Sr2Au2InGa5 (C2)

Sr2Au2InGa5 was modelled from SrCuIn3 (I4mm) by replacing Cu by Zn, then replacing 83.3% of the In by Ga in an ordered pattern, then replacing Zn by Au.

Structure relaxed by r2SCAN in our DFT code. Relaxed separately: PBEsol (our DFT code), the machine-learned potential PET-OMat-S and GAM (VASP).

Computing times, on virtual CPUs of a shared AMD EPYC server
Method | k-points | One run
r2SCAN (our DFT code) | 6×5×6 | 2.6 min on 1 CPU
PBEsol (our DFT code) | 6×5×6 | 98 s on 1 CPU
GAM (VASP) | 6×5×6 | not given
r2SCAN+SOC (our DFT code) | 6×5×6 | 3.5 min on 2 CPUs
HSE06 (our DFT code) | 6×5×6 | 2 min on 8 CPUs
PET-OMat-S | n/a | under 1 s on 1 CPU
One run is the wall time to compute the 10-atom cell from scratch, at fixed geometry with those k-points, plus any analysis of its bands, orbitals and charges, which differs between methods.

GAM is a nonseparable gradient functional of the Minnesota family, made for molecules, including those with transition metals. The density of states is a broadened average over interpolated bands, and can be 20% or more from the value at the Fermi level itself.

The crystal is monoclinic (C2). Its primitive cell in extended XYZ format, in Å:
10
Lattice="4.379 4.3769 0 -4.4098 4.4072 0 -2.1895 -2.1884 5.671" pbc="T T T"
Au -0.013 4.293 4.423
Au -0.002 0.1 4.423
Sr -4.401 4.401 0.067
Sr -0.024 4.399 0.067
Ga 2.109 2.196 1.312
Ga -2.125 2.196 1.312
Ga -0.008 2.196 2.859
Ga -2.197 0.008 2.897
Ga -2.213 4.4 2.89
In -4.402 2.211 2.879

At 0 K, PBEsol finds no imaginary vibration at the zone centre.

Formation energy (eV/atom): r2SCAN gives −0.576, PBEsol gives −0.540, PET-OMat-S gives −0.517, GAM gives −0.275
Volume per atom (Å³): r2SCAN gives 21.89, PBEsol gives 21.47, PET-OMat-S gives 22.88, GAM gives 23.65
Bulk modulus (GPa): r2SCAN gives 67, PBEsol gives 67, PET-OMat-S gives 53
Density of states at E_F (states/eV per atom): r2SCAN gives 0.35, PBEsol gives 0.37, GAM gives 0.42
Shear modulus (GPa): r2SCAN gives 30, PBEsol gives 29, PET-OMat-S gives 21
Debye temperature from elasticity (K): r2SCAN gives 235, PBEsol gives 230, PET-OMat-S gives 199
Highest phonon at Γ (cm⁻¹): PBEsol gives 208, PET-OMat-S gives 185

It has no band gap in r2SCAN. It has none in HSE06 either.